Relaxed structures: FeCo2Pd

In FeCo2Pd, every Pd atom was replaced by Mn or Ni. Each began in the structure of FeCo2Pd, and the atoms and the lattice relaxed within its symmetry.

FeCo2Ni (P4mm), held on the lattice of FeCo2Pd, spin-polarized, relaxed in PBE (VASP):
{"group": "P4mm", "cell": {"a": 2.636, "c": 7.12}, "sites": [["Co", "1a", 0, 0, 0.5067], ["Co", "1b", 0.5, 0.5, 0.7397], ["Fe", "1a", 0, 0, 0.9983], ["Ni", "1b", 0.5, 0.5, 0.2554]]}
